Relaxed structures: AuInGeSe4

Superlattices of AuInGeSe4 and AuInGeS4 were built with (001) interfaces. Each has n planes of Se and then n of S, and n was varied. Indices refer to the conventional cell of the ordered crystal (I-4). Each stands free: its atoms and lattice relaxed, so the two kinds of layer share one in-plane lattice. The two pure crystals are given unstrained, in the same structure.

AuInGeSe4 (I-4), relaxed in PBEsol (Quantum ESPRESSO):
{"group": "I-4", "cell": {"a": 5.645, "c": 11.04}, "sites": [["Au", "2a", 0, 0, 0], ["Ge", "2b", 0, 0, 0.5], ["In", "2d", 0, 0.5, 0.75], ["Se", "8g", 0.2005, 0.2703, 0.3676]]}

AuInGeSe2S2 (C2), 3 + 3 superlattice, relaxed in PBEsol (Quantum ESPRESSO):
{"group": "C2", "cell": {"a": 7.81, "b": 32.389, "c": 5.527, "beta": 134.73}, "sites": [["Au", "2a", 0, 0.3347, 0], ["Au", "2a", 0, 0.6691, 0], ["Au", "2a", 0, 0.9917, 0], ["Ge", "2a", 0, 0.1687, 0], ["Ge", "2a", 0, 0.4956, 0], ["Ge", "2a", 0, 0.8355, 0], ["In", "2b", 0, 0.0821, 0.5], ["In", "2b", 0, 0.4152, 0.5], ["In", "2b", 0, 0.7542, 0.5], ["S", "4c", 0.2075, 0.8761, 0.4625], ["S", "4c", 0.2456, 0.9534, 0.9498], ["S", "4c", 0.2475, 0.2942, 0.9557], ["Se", "4c", 0.1956, 0.2147, 0.4709], ["Se", "4c", 0.2014, 0.5405, 0.475], ["Se", "4c", 0.2264, 0.6226, 0.9241]]}
